Crystal record: Ni5Zn2B2As (P4/mbm)

The starting structure is that of Mg2Ir5B2As (P4/mbm), with Ir replaced by Ni, and Mg replaced by Zn.

VASP relaxed the atoms and the lattice in PBE, with PBE PAW potentials (B, Ni_pv, Zn, As), a 520 eV cutoff, Gaussian smearing of 0.1 eV and 3×3×9 k-points along the computed cell's own vectors. The spins are collinear and spin–orbit coupling is left out, so no moment has an orbital part. An atom's moment is the part within a sphere round it, so the atoms' moments needn't add up to the cell's.

Computing times, on virtual CPUs of a shared server
Method | k-points | Work | Runs | Total CPU time
PBE (VASP) | 3×3×9 | 1 cell of 20 atoms, relaxed | 4 | 2.4 h
A total includes any relaxation, mostly from another method's geometry, and further runs for band edges, spin states, other properties or references, whose cells and meshes can differ.

The PBE formation energy is against the pure elements, each relaxed by the same method, and has no fitted corrections. In a test on known compounds, such values lay typically 0.05 eV per atom from measured enthalpies, and over 0.18 in one case of ten. It doesn't show whether the crystal is stable against other compounds.

The crystal is tetragonal (P4/mbm). Its 20-atom cell in fractional coordinates:
a, b, c = 8.712, 8.712, 2.87 Å; α, β, γ = 90°, 90°, 90°
B 0.6227 0.1227 0
B 0.3773 0.8773 0
B 0.1227 0.3773 0
B 0.8773 0.6227 0
Ni 0.5 0 0.5
Ni 0 0.5 0.5
Ni 0.7195 0.5744 0.5
Ni 0.2805 0.4256 0.5
Ni 0.2195 0.9256 0.5
Ni 0.7805 0.0744 0.5
Ni 0.4256 0.7195 0.5
Ni 0.5744 0.2805 0.5
Ni 0.0744 0.2195 0.5
Ni 0.9256 0.7805 0.5
Zn 0.8266 0.3266 0
Zn 0.1734 0.6734 0
Zn 0.3266 0.1734 0
Zn 0.6734 0.8266 0
As 0.5 0.5 0
As 0 0 0

Spin moments in μB, in the same order of atoms:
PBE: 0.00 0.00 0.00 0.00 0.00 0.00 0.00 0.00 0.00 0.00 0.00 0.00 0.00 0.00 0.00 0.00 0.00 0.00 0.00 0.00

Net spin moment of the 20-atom cell: PBE gives 0.00 μB
Formation energy: PBE gives −0.189 eV/atom
Volume: PBE gives 10.89 Å³ per atom

In PBE the state given has no atom with a moment of 0.1 μB or more, and no gap or one of under 0.1 eV. Its spins started with sizes of 1.5 μB on Ni. The crystal was first relaxed from a start with parallel spins, and two other patterns of signs were then tried at that geometry. Both ended with much the same moments as the first. An order that wasn't tried may lie lower. The relaxation kept the symmetry of the atoms and their starting spins. Any distortions of under 0.02 Å were then averaged out.